Relaxed structures: Hf2Ni

In Hf2Ni, every Ni atom was replaced by Al, Si or Ge. Each began in the structure of Hf2Ni, and the atoms and the lattice relaxed within its symmetry.

Hf2Ni (I4/mcm), relaxed in PBE (VASP):
{"group": "I4/mcm", "cell": {"a": 6.411, "c": 5.239}, "sites": [["Hf", "8h", 0.1644, 0.3356, 0.5], ["Ni", "4a", 0, 0, 0.25]]}

Hf2Al (I4/mcm), held on the lattice of Hf2Ni, relaxed in PBEsol (our DFT code):
{"group": "I4/mcm", "cell": {"a": 6.349, "c": 5.139}, "sites": [["Al", "4a", 0, 0, 0.25], ["Hf", "8h", 0.151, 0.3489, 0]]}

Hf2Al (I4/mcm), held on the lattice of Hf2Ni, relaxed in PBE (VASP):
{"group": "I4/mcm", "cell": {"a": 6.412, "c": 5.239}, "sites": [["Al", "4a", 0, 0, 0.25], ["Hf", "8h", 0.1519, 0.3481, 0.5]]}

Hf2Al (I4/mcm), held on the lattice of Hf2Ni, relaxed in r2SCAN (our DFT code):
{"group": "I4/mcm", "cell": {"a": 6.376, "c": 5.229}, "sites": [["Al", "4a", 0, 0, 0.25], ["Hf", "8h", 0.1513, 0.3487, 0.5]]}
